Relaxed structures: Ag7Cu

Biaxial strain was applied to Ag7Cu in the (110) plane. Positive strain is tensile. Indices refer to the conventional cell of the ordered crystal (P4/mmm). On the cubic axes of the simpler crystal in which Cu and Ag aren't told apart, (110) is of the type {100}. The atoms and the rest of the lattice relaxed, so that the only stress is the imposed one.

Ag7Cu (P4/mmm), relaxed in r2SCAN (VASP):
{"group": "P4/mmm", "cell": {"a": 2.913, "c": 15.627}, "sites": [["Ag", "1b", 0, 0, 0.5], ["Ag", "2g", 0, 0, 0.2397], ["Ag", "2h", 0.5, 0.5, 0.1093], ["Ag", "2h", 0.5, 0.5, 0.3699], ["Cu", "1a", 0, 0, 0]]}

Ag7Cu (P4/mmm), relaxed in PBEsol (Quantum ESPRESSO):
{"group": "P4/mmm", "cell": {"a": 2.87, "c": 15.538}, "sites": [["Ag", "1b", 0, 0, 0.5], ["Ag", "2g", 0, 0, 0.2404], ["Ag", "2h", 0.5, 0.5, 0.1104], ["Ag", "2h", 0.5, 0.5, 0.3702], ["Cu", "1a", 0, 0, 0]]}

Ag7Cu (P4/mmm), -2% biaxial strain in the (110) plane, relaxed in r2SCAN (VASP):
{"group": "Cmmm", "cell": {"a": 4.037, "b": 4.225, "c": 15.315}, "sites": [["Ag", "2d", 0, 0, 0.5], ["Ag", "4k", 0, 0, 0.2399], ["Ag", "4l", 0, 0.5, 0.1093], ["Ag", "4l", 0, 0.5, 0.37], ["Cu", "2a", 0, 0, 0]]}

Ag7Cu (P4/mmm), -2% biaxial strain in the (110) plane, relaxed in PBEsol (Quantum ESPRESSO):
{"group": "Cmmm", "cell": {"a": 3.977, "b": 4.159, "c": 15.225}, "sites": [["Ag", "2d", 0, 0, 0.5], ["Ag", "4k", 0, 0, 0.2405], ["Ag", "4l", 0, 0.5, 0.1103], ["Ag", "4l", 0, 0.5, 0.3703], ["Cu", "2a", 0, 0, 0]]}

Ag7Cu (P4/mmm), -1% biaxial strain in the (110) plane, relaxed in r2SCAN (VASP):
{"group": "Cmmm", "cell": {"a": 4.078, "b": 4.173, "c": 15.471}, "sites": [["Ag", "2d", 0, 0, 0.5], ["Ag", "4k", 0, 0, 0.2398], ["Ag", "4l", 0, 0.5, 0.1092], ["Ag", "4l", 0, 0.5, 0.37], ["Cu", "2a", 0, 0, 0]]}

Ag7Cu (P4/mmm), -1% biaxial strain in the (110) plane, relaxed in PBEsol (Quantum ESPRESSO):
{"group": "Cmmm", "cell": {"a": 4.018, "b": 4.11, "c": 15.381}, "sites": [["Ag", "2d", 0, 0, 0.5], ["Ag", "4k", 0, 0, 0.2404], ["Ag", "4l", 0, 0.5, 0.1103], ["Ag", "4l", 0, 0.5, 0.3702], ["Cu", "2a", 0, 0, 0]]}

Ag7Cu (P4/mmm), +1% biaxial strain in the (110) plane, relaxed in r2SCAN (VASP):
{"group": "Cmmm", "cell": {"a": 4.061, "b": 4.16, "c": 15.784}, "sites": [["Ag", "2d", 0, 0, 0.5], ["Ag", "4k", 0, 0, 0.2399], ["Ag", "4l", 0, 0.5, 0.1094], ["Ag", "4l", 0, 0.5, 0.3699], ["Cu", "2a", 0, 0, 0]]}

Ag7Cu (P4/mmm), +1% biaxial strain in the (110) plane, relaxed in PBEsol (Quantum ESPRESSO):
{"group": "Cmmm", "cell": {"a": 4.005, "b": 4.099, "c": 15.691}, "sites": [["Ag", "2d", 0, 0, 0.5], ["Ag", "4k", 0, 0, 0.2405], ["Ag", "4l", 0, 0.5, 0.1105], ["Ag", "4l", 0, 0.5, 0.3702], ["Cu", "2a", 0, 0, 0]]}

Ag7Cu (P4/mmm), +2% biaxial strain in the (110) plane, relaxed in r2SCAN (VASP):
{"group": "Cmmm", "cell": {"a": 4.005, "b": 4.201, "c": 15.94}, "sites": [["Ag", "2d", 0, 0, 0.5], ["Ag", "4k", 0, 0, 0.2399], ["Ag", "4l", 0, 0.5, 0.1095], ["Ag", "4l", 0, 0.5, 0.37], ["Cu", "2a", 0, 0, 0]]}

Ag7Cu (P4/mmm), +2% biaxial strain in the (110) plane, relaxed in PBEsol (Quantum ESPRESSO):
{"group": "Cmmm", "cell": {"a": 3.953, "b": 4.14, "c": 15.847}, "sites": [["Ag", "2d", 0, 0, 0.5], ["Ag", "4k", 0, 0, 0.2406], ["Ag", "4l", 0, 0.5, 0.1106], ["Ag", "4l", 0, 0.5, 0.3703], ["Cu", "2a", 0, 0, 0]]}

Ag7Cu (P4/mmm), +2% biaxial strain in the (110) plane, other dimensions held, relaxed in r2SCAN (VASP):
{"group": "Cmmm", "cell": {"a": 4.119, "b": 4.201, "c": 15.94}, "sites": [["Ag", "2d", 0, 0, 0.5], ["Ag", "4k", 0, 0, 0.2396], ["Ag", "4l", 0, 0.5, 0.1089], ["Ag", "4l", 0, 0.5, 0.3698], ["Cu", "2a", 0, 0, 0]]}

Ag7Cu (P4/mmm), +2% biaxial strain in the (110) plane, other dimensions held, relaxed in PBEsol (Quantum ESPRESSO):
{"group": "Cmmm", "cell": {"a": 4.059, "b": 4.14, "c": 15.847}, "sites": [["Ag", "2d", 0, 0, 0.5], ["Ag", "4k", 0, 0, 0.2404], ["Ag", "4l", 0, 0.5, 0.1102], ["Ag", "4l", 0, 0.5, 0.3702], ["Cu", "2a", 0, 0, 0]]}
